Relaxed structures: InI3

In a sheet of InI3, every In atom was replaced by Al, Ga or Bi. Each began in the structure of InI3, and the atoms and the in-plane lattice relaxed within its symmetry.

A sheet of InI3, relaxed in PBE (GPAW):
8
Lattice="7.4562 -0.0024 0 -3.726 6.4584 0 0 0 16.4188" pbc="T T F"
I 3.185 0.941 6.49
I -0.775 3.229 6.49
I 3.186 5.514 6.49
In 5.592 1.074 8.209
In -1.862 5.382 8.209
I 0.544 0.942 9.929
I 4.506 3.227 9.929
I 0.546 5.515 9.929

A sheet of InI3, relaxed in LDA (Quantum ESPRESSO):
8
Lattice="7.0854 -0.0023 0 -3.5407 6.1373 0 0 0 16.4188" pbc="T T F"
I 2.975 0.983 6.523
I -0.634 3.068 6.523
I 2.976 5.151 6.523
In 5.314 1.021 8.209
In -1.77 5.114 8.209
I 0.568 0.984 9.896
I 4.179 3.067 9.896
I 0.57 5.152 9.896

A sheet of InI3, relaxed in PBEsol (SIESTA):
8
Lattice="7.2279 -0.0023 0 -3.6119 6.2607 0 0 0 16.4188" pbc="T T F"
I 3.047 0.982 6.5
I -0.671 3.13 6.5
I 3.048 5.275 6.5
In 5.421 1.042 8.209
In -1.805 5.217 8.209
I 0.568 0.983 9.918
I 4.287 3.128 9.918
I 0.569 5.276 9.918

A sheet of AlI3, relaxed in PBE (GPAW):
8
Lattice="7.072 -0.0023 0 -3.534 6.1256 0 0 0 16.1314" pbc="T T F"
I 3.036 0.866 6.462
I -0.766 3.062 6.462
I 3.037 5.257 6.462
Al 5.304 1.019 8.066
Al -1.766 5.104 8.066
I 0.501 0.867 9.669
I 4.304 3.061 9.669
I 0.502 5.258 9.669

A sheet of AlI3, relaxed in LDA (Quantum ESPRESSO):
8
Lattice="6.8017 -0.0022 0 -3.3989 5.8915 0 0 0 16.1314" pbc="T T F"
I 2.887 0.889 6.489
I -0.672 2.945 6.489
I 2.889 5 6.489
Al 5.102 0.98 8.066
Al -1.699 4.909 8.066
I 0.514 0.89 9.642
I 4.075 2.944 9.642
I 0.515 5 9.642

A sheet of AlI3, relaxed in PBEsol (SIESTA):
8
Lattice="6.908 -0.0022 0 -3.4521 5.9836 0 0 0 16.1314" pbc="T T F"
I 2.937 0.896 6.472
I -0.69 2.991 6.472
I 2.938 5.085 6.472
Al 5.181 0.995 8.066
Al -1.725 4.986 8.066
I 0.518 0.897 9.659
I 4.146 2.99 9.659
I 0.519 5.086 9.659

A sheet of GaI3, relaxed in PBE (GPAW):
8
Lattice="7.1374 -0.0023 0 -3.5667 6.1823 0 0 0 16.23" pbc="T T F"
I 3.059 0.882 6.481
I -0.763 3.091 6.481
I 3.06 5.297 6.481
Ga 5.353 1.028 8.115
Ga -1.783 5.152 8.115
I 0.51 0.883 9.749
I 4.334 3.089 9.749
I 0.512 5.298 9.749

A sheet of GaI3, relaxed in LDA (Quantum ESPRESSO):
8
Lattice="6.813 -0.0022 0 -3.4046 5.9013 0 0 0 16.23" pbc="T T F"
I 2.883 0.907 6.515
I -0.654 2.95 6.515
I 2.884 4.992 6.515
Ga 5.11 0.982 8.115
Ga -1.702 4.917 8.115
I 0.524 0.907 9.715
I 4.063 2.949 9.715
I 0.526 4.992 9.715

A sheet of GaI3, relaxed in r2SCAN (VASP):
8
Lattice="7.0526 -0.0023 0 -3.5243 6.1089 0 0 0 16.23" pbc="T T F"
I 3.013 0.889 6.5
I -0.734 3.054 6.5
I 3.014 5.217 6.5
Ga 5.29 1.016 8.115
Ga -1.762 5.09 8.115
I 0.514 0.89 9.73
I 4.263 3.053 9.73
I 0.516 5.217 9.73

A sheet of GaI3, relaxed in PBEsol (SIESTA):
8
Lattice="6.9419 -0.0022 0 -3.469 6.013 0 0 0 16.23" pbc="T T F"
I 2.943 0.914 6.492
I -0.678 3.006 6.492
I 2.944 5.096 6.492
Ga 5.207 1 8.115
Ga -1.734 5.01 8.115
I 0.529 0.915 9.738
I 4.151 3.005 9.738
I 0.53 5.096 9.738

A sheet of BiI3, relaxed in PBEsol (SIESTA):
8
Lattice="7.5386 -0.0024 0 -3.7672 6.5298 0 0 0 16.7058" pbc="T T F"
I 3.159 1.057 6.532
I -0.662 3.265 6.532
I 3.16 5.47 6.532
Bi 5.654 1.086 8.353
Bi -1.883 5.441 8.353
I 0.611 1.058 10.173
I 4.434 3.263 10.173
I 0.613 5.471 10.173

A sheet of GaI3, held on the lattice of InI3, relaxed in PBE (GPAW):
8
Lattice="7.4562 -0.0024 0 -3.726 6.4584 0 0 0 16.4188" pbc="T T F"
I 3.245 0.835 6.59
I -0.897 3.229 6.59
I 3.247 5.62 6.59
Ga 5.592 1.074 8.209
Ga -1.862 5.382 8.209
I 0.483 0.836 9.829
I 4.627 3.227 9.829
I 0.485 5.621 9.829

A sheet of GaI3, held on the lattice of InI3, relaxed in LDA (Quantum ESPRESSO):
8
Lattice="7.0865 -0.0023 0 -3.5413 6.1383 0 0 0 16.4188" pbc="T T F"
I 3.044 0.865 6.63
I -0.771 3.069 6.63
I 3.045 5.27 6.63
Ga 5.315 1.021 8.209
Ga -1.77 5.115 8.209
I 0.5 0.866 9.788
I 4.316 3.067 9.788
I 0.502 5.271 9.788

A sheet of GaI3, held on the lattice of InI3, relaxed in r2SCAN (VASP):
8
Lattice="7.3664 -0.0024 0 -3.6811 6.3807 0 0 0 16.4188" pbc="T T F"
I 3.193 0.848 6.611
I -0.86 3.19 6.611
I 3.195 5.529 6.611
Ga 5.525 1.061 8.209
Ga -1.84 5.317 8.209
I 0.491 0.849 9.808
I 4.545 3.188 9.808
I 0.492 5.53 9.808

A sheet of GaI3, held on the lattice of InI3, relaxed in PBEsol (SIESTA):
8
Lattice="7.2283 -0.0023 0 -3.6122 6.2611 0 0 0 16.4188" pbc="T T F"
I 3.111 0.871 6.606
I -0.799 3.13 6.606
I 3.112 5.387 6.606
Ga 5.422 1.042 8.209
Ga -1.805 5.217 8.209
I 0.504 0.872 9.813
I 4.415 3.129 9.813
I 0.505 5.387 9.813
